Relaxed structures: HfZr3N4

One point defect at a time was put into HfZr3N4: N vacancy (next to 1 Hf and 5 Zr); N vacancy (next to 2 Hf and 4 Zr). The perfect cell has 32 atoms. Its lattice was held, and the atoms relaxed.

HfZr3N4 (P-1), relaxed in PBEsol (VASP):
{"group": "P-1", "cell": {"a": 3.209, "b": 5.558, "c": 5.56, "alpha": 99.59, "beta": 106.77, "gamma": 90.0}, "sites": [["Hf", "1a", 0, 0, 0], ["N", "2i", 0.1231, 0.3685, 0.2458], ["N", "2i", 0.3781, 0.1201, 0.7565], ["Zr", "1e", 0.5, 0.5, 0], ["Zr", "2i", 0.2488, 0.7475, 0.4974]]}

A neutral N vacancy (next to 1 Hf and 5 Zr) in HfZr3N4 (P-1), 32-atom cell, relaxed in PBEsol (VASP):
31
Lattice="-4.3557 -1.6046 -5.4735 -5.3235 4.8138 -0.0001 0.9678 6.4184 -5.4734" pbc="T T T"
N -4.803 6.413 -10.291
Zr -6.285 8.021 -9.589
N -2.428 4.818 -8.924
N -7.746 6.419 -8.921
Zr -3.837 3.236 -8.227
Zr -3.884 6.418 -8.22
N -5.306 4.815 -7.494
N -5.309 8.023 -7.492
Zr -6.822 3.25 -6.821
Zr -1.453 4.811 -6.842
Zr -6.801 6.408 -6.848
N -2.95 3.211 -6.147
N -8.274 4.811 -6.132
N -2.948 6.415 -6.14
Hf -4.365 4.808 -5.475
Hf -4.353 8.026 -5.456
Hf -4.32 1.6 -5.405
N -5.763 3.209 -4.805
N -0.447 4.821 -4.809
N -5.771 6.417 -4.825
Zr -1.956 3.213 -4.156
Zr -7.24 4.822 -4.097
Zr -1.928 6.416 -4.089
N -3.394 4.821 -3.457
N -3.398 1.599 -3.443
Zr -4.802 6.378 -2.763
Zr -4.825 3.219 -2.739
N -6.283 4.809 -2.019
Zr -2.461 1.582 -1.359
N -3.925 3.21 -0.665
Hf -5.322 4.816 -0.012

A neutral N vacancy (next to 2 Hf and 4 Zr) in HfZr3N4 (P-1), 32-atom cell, relaxed in PBEsol (VASP):
31
Lattice="-4.3557 -1.6046 -5.4735 -5.3235 4.8138 -0.0001 0.9678 6.4184 -5.4734" pbc="T T T"
Hf -3.429 4.865 -10.916
N -4.808 6.418 -10.286
Zr -6.253 8.022 -9.524
N -2.43 4.813 -8.925
N -7.761 6.412 -8.937
Zr -3.88 3.208 -8.229
Zr -3.863 6.424 -8.211
N -5.306 4.823 -7.49
N -5.307 8.018 -7.486
Zr -6.751 3.241 -6.869
Zr -1.455 4.818 -6.859
Zr -6.796 6.422 -6.863
N -2.941 3.209 -6.133
N -8.261 4.821 -6.134
N -2.948 6.413 -6.133
Hf -4.365 1.604 -5.474
Hf -4.342 4.807 -5.467
Hf -4.397 7.985 -5.451
N -5.771 3.214 -4.816
N -0.456 4.811 -4.827
N -5.773 6.412 -4.821
Zr -1.922 3.215 -4.07
Zr -7.253 4.811 -4.091
Zr -1.921 6.416 -4.107
N -3.405 1.605 -3.464
N -3.405 4.822 -3.449
Zr -4.864 3.21 -2.776
Zr -4.843 6.417 -2.727
N -0.944 3.209 -2.01
N -6.266 4.81 -2.016
Zr -2.39 1.557 -1.406
